Relaxed structures: Ta2N

In Ta2N, every Ta atom was replaced by V or Nb. Each began in the structure of Ta2N, and the atoms and the lattice relaxed within its symmetry.

Ta2N (P-3m1), relaxed in r2SCAN (VASP):
{"group": "P-3m1", "cell": {"a": 3.078, "c": 4.9}, "sites": [["N", "1a", 0, 0, 0], ["Ta", "2d", "1/3", "2/3", 0.257]]}

Ta2N (P-3m1), relaxed in LDA (SIESTA):
{"group": "P-3m1", "cell": {"a": 3.058, "c": 4.79}, "sites": [["N", "1a", 0, 0, 0], ["Ta", "2d", "1/3", "2/3", 0.2538]]}

V2N (P-3m1), relaxed in PBE (VASP):
{"group": "P-3m1", "cell": {"a": 2.883, "c": 4.427}, "sites": [["N", "1a", 0, 0, 0], ["V", "2d", "1/3", "2/3", 0.2499]]}

V2N (P-3m1), relaxed in r2SCAN (VASP):
{"group": "P-3m1", "cell": {"a": 2.863, "c": 4.42}, "sites": [["N", "1a", 0, 0, 0], ["V", "2d", "1/3", "2/3", 0.2527]]}

V2N (P-3m1), relaxed in LDA (SIESTA):
{"group": "P-3m1", "cell": {"a": 2.837, "c": 4.35}, "sites": [["N", "1a", 0, 0, 0], ["V", "2d", "1/3", "2/3", 0.2508]]}

Nb2N (P-3m1), relaxed in PBE (VASP):
{"group": "P-3m1", "cell": {"a": 3.137, "c": 4.848}, "sites": [["N", "1a", 0, 0, 0], ["Nb", "2d", "1/3", "2/3", 0.247]]}

Nb2N (P-3m1), relaxed in r2SCAN (VASP):
{"group": "P-3m1", "cell": {"a": 3.122, "c": 4.859}, "sites": [["N", "1a", 0, 0, 0], ["Nb", "2d", "1/3", "2/3", 0.2487]]}

Nb2N (P-3m1), relaxed in LDA (SIESTA):
{"group": "P-3m1", "cell": {"a": 3.098, "c": 4.784}, "sites": [["N", "1a", 0, 0, 0], ["Nb", "2d", "1/3", "2/3", 0.2477]]}

V2N (P-3m1), held on the lattice of Ta2N, relaxed in PBE (VASP):
{"group": "P-3m1", "cell": {"a": 3.104, "c": 4.881}, "sites": [["N", "1a", 0, 0, 0], ["V", "2d", "1/3", "2/3", 0.2159]]}

V2N (P-3m1), held on the lattice of Ta2N, relaxed in PBEsol (Quantum ESPRESSO):
{"group": "P-3m1", "cell": {"a": 3.077, "c": 4.826}, "sites": [["N", "1a", 0, 0, 0], ["V", "2d", "1/3", "2/3", 0.2145]]}

V2N (P-3m1), held on the lattice of Ta2N, relaxed in r2SCAN (VASP):
{"group": "P-3m1", "cell": {"a": 3.078, "c": 4.9}, "sites": [["N", "1a", 0, 0, 0], ["V", "2d", "1/3", "2/3", 0.2191]]}

V2N (P-3m1), held on the lattice of Ta2N, relaxed in LDA (SIESTA):
{"group": "P-3m1", "cell": {"a": 3.058, "c": 4.791}, "sites": [["N", "1a", 0, 0, 0], ["V", "2d", "1/3", "2/3", 0.2178]]}
